Relaxed structures: AuCu2GaTe4

In AuCu2GaTe4, one Ga atom in 4 was replaced by Si, Zn or Cd. All runs used one cell of 32 atoms, in which the atoms and the lattice relaxed.

AuCu2GaTe4 (I-42m), relaxed in HSE06:
{"group": "I-42m", "cell": {"a": 6.09, "c": 11.856}, "sites": [["Au", "2a", 0, 0, 0], ["Cu", "4d", 0, 0.5, 0.25], ["Ga", "2b", 0, 0, 0.5], ["Te", "8i", 0.2458, 0.2458, 0.6329]]}

Si substituting for Ga in AuCu2GaTe4 (I-42m), 1 in 4, relaxed in r2SCAN:
{"group": "I-4m2", "cell": {"a": 8.545, "c": 23.822}, "sites": [["Au", "4e", 0, 0, 0.2523], ["Au", "4f", 0, 0.5, 0.5008], ["Cu", "16j", 0.2475, 0.2495, 0.8754], ["Ga", "2b", 0, 0, 0.5], ["Ga", "2c", 0, 0.5, 0.25], ["Ga", "2d", 0, 0.5, 0.75], ["Si", "2a", 0, 0, 0], ["Te", "8i", 0, 0.2409, 0.0648], ["Te", "8i", 0, 0.2452, 0.5671], ["Te", "8i", 0, 0.2524, 0.816], ["Te", "8i", 0, 0.257, 0.3183]]}

Si substituting for Ga in AuCu2GaTe4 (I-42m), 1 in 4, relaxed in PBEsol:
{"group": "I-4m2", "cell": {"a": 8.467, "c": 23.688}, "sites": [["Au", "4e", 0, 0, 0.2523], ["Au", "4f", 0, 0.5, 0.5006], ["Cu", "16j", 0.2475, 0.2492, 0.8754], ["Ga", "2b", 0, 0, 0.5], ["Ga", "2c", 0, 0.5, 0.25], ["Ga", "2d", 0, 0.5, 0.75], ["Si", "2a", 0, 0, 0], ["Te", "8i", 0, 0.2428, 0.0654], ["Te", "8i", 0, 0.2467, 0.5676], ["Te", "8i", 0, 0.2509, 0.8164], ["Te", "8i", 0, 0.2556, 0.3188]]}

Si substituting for Ga in AuCu2GaTe4 (I-42m), 1 in 4, relaxed in HSE06:
{"group": "I-4m2", "cell": {"a": 8.583, "c": 23.772}, "sites": [["Au", "4e", 0, 0, 0.2522], ["Au", "4f", 0, 0.5, 0.5009], ["Cu", "16j", 0.2474, 0.2493, 0.8755], ["Ga", "2b", 0, 0, 0.5], ["Ga", "2c", 0, 0.5, 0.25], ["Ga", "2d", 0, 0.5, 0.75], ["Si", "2a", 0, 0, 0], ["Te", "8i", 0, 0.2396, 0.0639], ["Te", "8i", 0, 0.2448, 0.5666], ["Te", "8i", 0, 0.2526, 0.8155], ["Te", "8i", 0, 0.2571, 0.3178]]}

Zn substituting for Ga in AuCu2GaTe4 (I-42m), 1 in 4, relaxed in r2SCAN:
{"group": "I-4m2", "cell": {"a": 8.547, "c": 23.836}, "sites": [["Au", "4e", 0, 0, 0.2494], ["Au", "4f", 0, 0.5, 0.0017], ["Cu", "16j", 0.249, 0.2507, 0.3752], ["Ga", "2b", 0, 0, 0.5], ["Ga", "2c", 0, 0.5, 0.25], ["Ga", "2d", 0, 0.5, 0.75], ["Te", "8i", 0, 0.2442, 0.0671], ["Te", "8i", 0, 0.2471, 0.5665], ["Te", "8i", 0, 0.253, 0.3168], ["Te", "8i", 0, 0.2542, 0.8174], ["Zn", "2a", 0, 0, 0]]}

Zn substituting for Ga in AuCu2GaTe4 (I-42m), 1 in 4, relaxed in PBEsol:
{"group": "I-4m2", "cell": {"a": 8.474, "c": 23.669}, "sites": [["Au", "4e", 0, 0, 0.2495], ["Au", "4f", 0, 0.5, 0.0016], ["Cu", "16j", 0.2491, 0.2506, 0.3753], ["Ga", "2b", 0, 0, 0.5], ["Ga", "2c", 0, 0.5, 0.25], ["Ga", "2d", 0, 0.5, 0.75], ["Te", "8i", 0, 0.2446, 0.0672], ["Te", "8i", 0, 0.2486, 0.567], ["Te", "8i", 0, 0.2516, 0.3175], ["Te", "8i", 0, 0.2526, 0.8179], ["Zn", "2a", 0, 0, 0]]}

Zn substituting for Ga in AuCu2GaTe4 (I-42m), 1 in 4, relaxed in HSE06:
{"group": "I-4m2", "cell": {"a": 8.601, "c": 23.711}, "sites": [["Au", "4e", 0, 0, 0.2493], ["Au", "4f", 0, 0.5, 0.0015], ["Cu", "16j", 0.2488, 0.2503, 0.3751], ["Ga", "2b", 0, 0, 0.5], ["Ga", "2c", 0, 0.5, 0.25], ["Ga", "2d", 0, 0.5, 0.75], ["Te", "8i", 0, 0.2456, 0.0671], ["Te", "8i", 0, 0.2469, 0.566], ["Te", "8i", 0, 0.2531, 0.3163], ["Te", "8i", 0, 0.2543, 0.817], ["Zn", "2a", 0, 0, 0]]}

Cd substituting for Ga in AuCu2GaTe4 (I-42m), 1 in 4, relaxed in r2SCAN:
{"group": "I-4m2", "cell": {"a": 8.563, "c": 24.066}, "sites": [["Au", "4e", 0, 0, 0.2468], ["Au", "4f", 0, 0.5, 0.0008], ["Cd", "2a", 0, 0, 0], ["Cu", "16j", 0.2466, 0.2471, 0.3737], ["Ga", "2b", 0, 0, 0.5], ["Ga", "2c", 0, 0.5, 0.25], ["Ga", "2d", 0, 0.5, 0.75], ["Te", "8i", 0, 0.2466, 0.5666], ["Te", "8i", 0, 0.2499, 0.3148], ["Te", "8i", 0, 0.2563, 0.8178], ["Te", "8i", 0, 0.258, 0.0719]]}

Cd substituting for Ga in AuCu2GaTe4 (I-42m), 1 in 4, relaxed in PBEsol:
{"group": "I-4m2", "cell": {"a": 8.492, "c": 23.87}, "sites": [["Au", "4e", 0, 0, 0.2472], ["Au", "4f", 0, 0.5, 0.0007], ["Cd", "2a", 0, 0, 0], ["Cu", "16j", 0.247, 0.2471, 0.3738], ["Ga", "2b", 0, 0, 0.5], ["Ga", "2c", 0, 0.5, 0.25], ["Ga", "2d", 0, 0.5, 0.75], ["Te", "8i", 0, 0.2481, 0.5671], ["Te", "8i", 0, 0.2488, 0.3156], ["Te", "8i", 0, 0.2546, 0.8183], ["Te", "8i", 0, 0.2581, 0.0719]]}

Cd substituting for Ga in AuCu2GaTe4 (I-42m), 1 in 4, relaxed in HSE06:
{"group": "I-4m2", "cell": {"a": 8.601, "c": 24.007}, "sites": [["Au", "4e", 0, 0, 0.2471], ["Au", "4f", 0, 0.5, 0.0005], ["Cd", "2a", 0, 0, 0], ["Cu", "16j", 0.2467, 0.2469, 0.3735], ["Ga", "2b", 0, 0, 0.5], ["Ga", "2c", 0, 0.5, 0.25], ["Ga", "2d", 0, 0.5, 0.75], ["Te", "8i", 0, 0.2464, 0.5662], ["Te", "8i", 0, 0.2506, 0.3144], ["Te", "8i", 0, 0.2561, 0.8172], ["Te", "8i", 0, 0.2595, 0.0717]]}
